Computed properties of MnFe3Co3 (Fmm2)

The starting structure is that of Fe (Im-3m), with 3/7 of the Fe replaced by Co and 1/7 of the Fe replaced by Mn in one ordered arrangement.

How was it computed?
We optimised the atoms and lattice with plane-wave r2SCAN in our DFT code, keeping the symmetry. We then ran the hybrid HSE06 (our DFT code) on the result. For comparison we relaxed it with PBEsol (our DFT code).

Computing times, on virtual CPUs of a shared AMD EPYC server
Method | k-points | One run
r2SCAN (our DFT code) | 15×15×15 | 2.5 min on 12 CPUs
r2SCAN (VASP) | 15×15×15 | not given
PBEsol (our DFT code) | 15×15×15 | 3.3 min on 4 CPUs
MS-B86bl (VASP) | 15×15×15 | not given
r2SCAN+rVV10 (our DFT code) | 15×15×15 | 2.9 min on 6 CPUs
HSE06 (our DFT code) | 12×12×12 | 3.5 min on 16 CPUs
PBEsol+DMFT (w2dynamics) | 14×14×14 | not given
One run is the wall time to compute the 7-atom cell from scratch, at fixed geometry with those k-points, plus any analysis of its bands, orbitals and charges, which differs between methods. DMFT's k-points and times are for primitive cells, which can have fewer atoms, and one run covers its bands and all the iterations of its loop.

r2SCAN tends to overstate a metal's moments. The formation energy's elemental references include antiferromagnetic fcc Mn. HSE06 tends to make a metal's bands too wide and its moments too large, so a GGA is often nearer to measurement. Bulk MnFe3Co3 was computed with parallel spins. At its relaxed geometry under PBEsol, the lower of two antiparallel starts ends within 15 meV per magnetic atom, so the true order is left open. That test may not hold for r2SCAN, which finds much larger moments. The k-mesh alone can make changes of about 3% in the density of states, so its trend here is hardly resolved.

What does the calculation predict?
Formation energy (eV/atom): r2SCAN gives −0.065, PBEsol gives 0.054
Spin moment per atom (μB): r2SCAN gives 2.45, HSE06 gives 2.59, PBEsol gives 1.98
Volume per atom (Å³): r2SCAN gives 11.66, PBEsol gives 10.85
Bulk modulus (GPa): PBEsol gives 215

It has no band gap in r2SCAN, and the states at the Fermi level are mainly Co d and Fe d. It has none in HSE06 either. Dynamical mean-field theory (PBEsol+DMFT in w2dynamics; U = 7.3 eV and J = 0.88 eV on Co d; U = 6.6 eV and J = 0.82 eV on Fe d; U = 6 eV and J = 0.76 eV on Mn d) describes the paramagnet at 600 K. Such results depend on U and J. The paramagnet is a bad metal, in which d electrons of Mn and Fe scatter too strongly to form quasiparticles, so it has no mass enhancement. It has unscreened d moments of up to 2.9 μB.

What is known of its stability?
At 0 K, PBEsol finds no imaginary vibration at the zone centre.

Where are the atoms?
The crystal is orthorhombic (Fmm2). Its primitive cell in extended XYZ format, in Å:
7
Lattice="2.0299 0 1.4282 2.0299 0 -1.4282 0 14.0719 1.4282" pbc="T T T"
Mn 2.03 6.07 0
Fe 2.03 14.052 0
Fe 2.03 3.944 1.428
Fe 2.03 10.08 0
Co 2.03 1.962 0
Co 2.03 8.115 1.428
Co 2.03 12.066 1.428